Au2Cu2Sn (I4mm)

The starting structure is that of Cu (I4/mmm), with 1/5 of the Cu replaced by Sn and 2/5 of the Cu replaced by Au in one ordered arrangement.

Structure relaxed by r2SCAN in our DFT code. Relaxed separately: the hybrid HSE06 (our DFT code), PBEsol (our DFT code) and the machine-learned potential MACE-MPA-0.

Computing times, on virtual CPUs of a shared AMD EPYC server
Method | k-points | One run
r2SCAN (our DFT code) | 10×10×10 | 79 s on 1 CPU
r2SCAN (GPAW) | 10×10×10 | not given
PBEsol (our DFT code) | 10×10×10 | 48 s on 1 CPU
r2SCAN-L (VASP) | 10×10×10 | not given
r2SCAN (our DFT code, second run) | 10×10×10 | 2.1 min on 1 CPU
HISS (our DFT code) | 8×8×8 | 56 s on 6 CPUs
HSE06 (our DFT code) | 8×8×8 | 57 s on 6 CPUs
MACE-MPA-0 | n/a | under 1 s on 1 CPU
One run is the wall time to compute the 5-atom cell from scratch, at fixed geometry with those k-points, plus any analysis of its bands, orbitals and charges, which differs between methods.

HSE06 tends to make a metal's bands too wide and its moments too large, so a GGA is often nearer to measurement. The density of states is a broadened average over interpolated bands, and can be 20% or more from the value at the Fermi level itself.

Property | Method and value
Formation energy (eV/atom) | r2SCAN gives 0.035, HSE06 gives −0.031, PBEsol gives −0.015, MACE-MPA-0 gives 0.004
Volume per atom (Å³) | r2SCAN gives 16.44, HSE06 gives 16.69, PBEsol gives 16.06, MACE-MPA-0 gives 16.93
Bulk modulus (GPa) | PBEsol gives 129, MACE-MPA-0 gives 100
Density of states at E_F (states/eV per atom) | r2SCAN gives 0.23, HSE06 gives 0.21, PBEsol gives 0.24
Highest phonon at Γ (cm⁻¹) | r2SCAN gives 156, HSE06 gives 152, PBEsol gives 161, MACE-MPA-0 gives 141

It has no band gap in r2SCAN. It has none in HISS or HSE06 either.

At 0 K, r2SCAN finds no imaginary vibration at the zone centre, though MACE-MPA-0 finds it unstable, with imaginary vibration in a supercell of 80 atoms (down to 26i cm⁻¹). In r2SCAN it is unstable against its elements.

The crystal is tetragonal (I4mm). Its primitive cell in fractional coordinates:
a, b, c = 3.407, 3.407, 7.478 Å; α, β, γ = 103.17°, 103.17°, 90°
Cu 0.3934 0.3934 0.7868
Cu 0.2117 0.2117 0.4234
Sn 0.6035 0.6035 0.2071
Au 0.992 0.992 0.9841
Au 0.7993 0.7993 0.5986